Relaxed structures: B2SbAs

The Sb and As atoms of B2SbAs were arranged in different patterns on the sites that they share. All patterns used one cell of 12 atoms with 6 of these sites, and the atoms and the lattice relaxed.

B2SbAs (Cm), Cm order with 44% unlike pairs, relaxed in HSE06 (VASP):
{"group": "Cm", "cell": {"a": 13.146, "b": 3.522, "c": 8.446, "beta": 105.97}, "sites": [["As", "2a", 0.0689, 0.5, 0.7684], ["As", "2a", 0.2372, 0, 0.0906], ["As", "2a", 0.3467, 0.5, 0.82], ["B", "2a", 0.0558, 0, 0.6265], ["B", "2a", 0.12, 0, 0.2153], ["B", "2a", 0.2224, 0.5, 0.943], ["B", "2a", 0.2803, 0.5, 0.5724], ["B", "2a", 0.3825, 0, 0.2668], ["B", "2a", 0.4404, 0, 0.8762], ["Sb", "2a", 0.0151, 0.5, 0.1463], ["Sb", "2a", 0.1807, 0, 0.4923], ["Sb", "2a", 0.4001, 0.5, 0.4322]]}

B2SbAs (Cm), Cm order with 44% unlike pairs, relaxed in PBEsol (GPAW):
{"group": "Cm", "cell": {"a": 13.129, "b": 3.517, "c": 8.434, "beta": 106.01}, "sites": [["As", "2a", 0.069, 0.5, 0.7685], ["As", "2a", 0.2372, 0, 0.0905], ["As", "2a", 0.3467, 0.5, 0.8203], ["B", "2a", 0.0557, 0, 0.626], ["B", "2a", 0.1199, 0, 0.2156], ["B", "2a", 0.2224, 0.5, 0.9429], ["B", "2a", 0.2801, 0.5, 0.5718], ["B", "2a", 0.3829, 0, 0.2671], ["B", "2a", 0.4405, 0, 0.8765], ["Sb", "2a", 0.0151, 0.5, 0.1465], ["Sb", "2a", 0.1804, 0, 0.4921], ["Sb", "2a", 0.4001, 0.5, 0.4322]]}

B2SbAs (Cm), Cm order with 44% unlike pairs, relaxed in r2SCAN (VASP):
{"group": "Cm", "cell": {"a": 13.211, "b": 3.538, "c": 8.485, "beta": 106.04}, "sites": [["As", "2a", 0.0688, 0.5, 0.7685], ["As", "2a", 0.2372, 0, 0.0906], ["As", "2a", 0.3466, 0.5, 0.8199], ["B", "2a", 0.0558, 0, 0.6266], ["B", "2a", 0.1201, 0, 0.2152], ["B", "2a", 0.2224, 0.5, 0.9429], ["B", "2a", 0.2803, 0.5, 0.5726], ["B", "2a", 0.3825, 0, 0.2666], ["B", "2a", 0.4404, 0, 0.8761], ["Sb", "2a", 0.0151, 0.5, 0.1462], ["Sb", "2a", 0.1807, 0, 0.4925], ["Sb", "2a", 0.4, 0.5, 0.4322]]}

B2SbAs (Cm), Cm order with 56% unlike pairs, relaxed in HSE06 (VASP):
{"group": "Cm", "cell": {"a": 13.168, "b": 3.519, "c": 8.419, "beta": 105.94}, "sites": [["As", "2a", 0.0755, 0.5, 0.7618], ["As", "2a", 0.1797, 0, 0.4845], ["As", "2a", 0.2341, 0, 0.0965], ["B", "2a", 0.0637, 0, 0.615], ["B", "2a", 0.1213, 0, 0.2304], ["B", "2a", 0.218, 0.5, 0.9506], ["B", "2a", 0.2677, 0.5, 0.5481], ["B", "2a", 0.3823, 0, 0.2623], ["B", "2a", 0.4539, 0, 0.8761], ["Sb", "2a", 0.0183, 0.5, 0.1499], ["Sb", "2a", 0.3475, 0.5, 0.8173], ["Sb", "2a", 0.4004, 0.5, 0.4275]]}

B2SbAs (Cm), Cm order with 56% unlike pairs, relaxed in PBEsol (GPAW):
{"group": "Cm", "cell": {"a": 13.152, "b": 3.515, "c": 8.409, "beta": 105.99}, "sites": [["As", "2a", 0.0754, 0.5, 0.7616], ["As", "2a", 0.1796, 0, 0.4845], ["As", "2a", 0.2342, 0, 0.0963], ["B", "2a", 0.0634, 0, 0.6147], ["B", "2a", 0.1211, 0, 0.23], ["B", "2a", 0.2182, 0.5, 0.9503], ["B", "2a", 0.268, 0.5, 0.5484], ["B", "2a", 0.3827, 0, 0.2627], ["B", "2a", 0.4536, 0, 0.8764], ["Sb", "2a", 0.0182, 0.5, 0.1499], ["Sb", "2a", 0.3474, 0.5, 0.8175], ["Sb", "2a", 0.4005, 0.5, 0.4278]]}

B2SbAs (Cm), Cm order with 56% unlike pairs, relaxed in r2SCAN (VASP):
{"group": "Cm", "cell": {"a": 13.233, "b": 3.535, "c": 8.458, "beta": 106.0}, "sites": [["As", "2a", 0.0755, 0.5, 0.7619], ["As", "2a", 0.1796, 0, 0.4844], ["As", "2a", 0.2341, 0, 0.0967], ["B", "2a", 0.0639, 0, 0.615], ["B", "2a", 0.1214, 0, 0.2305], ["B", "2a", 0.218, 0.5, 0.9506], ["B", "2a", 0.2676, 0.5, 0.5481], ["B", "2a", 0.3822, 0, 0.2621], ["B", "2a", 0.4541, 0, 0.876], ["Sb", "2a", 0.0182, 0.5, 0.15], ["Sb", "2a", 0.3476, 0.5, 0.8173], ["Sb", "2a", 0.4003, 0.5, 0.4274]]}

B2SbAs (Cm), Cm order with 50% unlike pairs, relaxed in HSE06 (VASP):
{"group": "Cm", "cell": {"a": 13.145, "b": 3.521, "c": 8.443, "beta": 106.01}, "sites": [["As", "2a", 0.1839, 0, 0.4843], ["As", "2a", 0.346, 0.5, 0.8106], ["As", "2a", 0.4028, 0.5, 0.4338], ["B", "2a", 0.0555, 0, 0.591], ["B", "2a", 0.1167, 0, 0.232], ["B", "2a", 0.2294, 0.5, 0.9336], ["B", "2a", 0.279, 0.5, 0.5546], ["B", "2a", 0.3902, 0, 0.2949], ["B", "2a", 0.4367, 0, 0.8784], ["Sb", "2a", 0.0132, 0.5, 0.1567], ["Sb", "2a", 0.0692, 0.5, 0.7539], ["Sb", "2a", 0.2398, 0, 0.0961]]}

B2SbAs (Cm), Cm order with 50% unlike pairs, relaxed in PBEsol (GPAW):
{"group": "Cm", "cell": {"a": 13.129, "b": 3.517, "c": 8.432, "beta": 106.05}, "sites": [["As", "2a", 0.184, 0, 0.4845], ["As", "2a", 0.3462, 0.5, 0.8108], ["As", "2a", 0.4028, 0.5, 0.4337], ["B", "2a", 0.0557, 0, 0.5915], ["B", "2a", 0.1165, 0, 0.2316], ["B", "2a", 0.2292, 0.5, 0.9337], ["B", "2a", 0.2791, 0.5, 0.5545], ["B", "2a", 0.3901, 0, 0.2943], ["B", "2a", 0.4371, 0, 0.8788], ["Sb", "2a", 0.013, 0.5, 0.1566], ["Sb", "2a", 0.0691, 0.5, 0.7542], ["Sb", "2a", 0.2396, 0, 0.096]]}

B2SbAs (Cm), Cm order with 50% unlike pairs, relaxed in r2SCAN (VASP):
{"group": "Cm", "cell": {"a": 13.21, "b": 3.537, "c": 8.482, "beta": 106.08}, "sites": [["As", "2a", 0.1838, 0, 0.4843], ["As", "2a", 0.3459, 0.5, 0.8106], ["As", "2a", 0.4029, 0.5, 0.4339], ["B", "2a", 0.0555, 0, 0.5908], ["B", "2a", 0.1168, 0, 0.2322], ["B", "2a", 0.2295, 0.5, 0.9335], ["B", "2a", 0.279, 0.5, 0.5547], ["B", "2a", 0.3902, 0, 0.295], ["B", "2a", 0.4366, 0, 0.8782], ["Sb", "2a", 0.0132, 0.5, 0.1569], ["Sb", "2a", 0.0691, 0.5, 0.7538], ["Sb", "2a", 0.2398, 0, 0.0962]]}

B2SbAs (P3m1), relaxed in HSE06 (VASP):
{"group": "P3m1", "cell": {"a": 3.525, "c": 5.838}, "sites": [["As", "1a", 0, 0, 0.3761], ["B", "1a", 0, 0, 0.0216], ["B", "1b", "1/3", "2/3", 0.49], ["Sb", "1b", "1/3", "2/3", 0.8807]]}

B2SbAs (started in P3m1), relaxed in PBEsol (GPAW):
{"group": "Cm", "cell": {"a": 6.095, "b": 3.52, "c": 5.831, "beta": 90.0}, "sites": [["As", "2a", 0.3318, 0, 0.6236], ["B", "2a", 0.1652, 0.5, 0.5094], ["B", "2a", 0.3318, 0, 0.979], ["Sb", "2a", 0.1652, 0.5, 0.1198]]}

B2SbAs (started in P3m1), relaxed in r2SCAN (VASP):
{"group": "Cm", "cell": {"a": 6.131, "b": 3.541, "c": 5.868, "beta": 90.0}, "sites": [["As", "2a", 0.1682, 0.5, 0.3757], ["B", "2a", 0.1682, 0.5, 0.0219], ["B", "2a", 0.3348, 0, 0.49], ["Sb", "2a", 0.3348, 0, 0.8807]]}
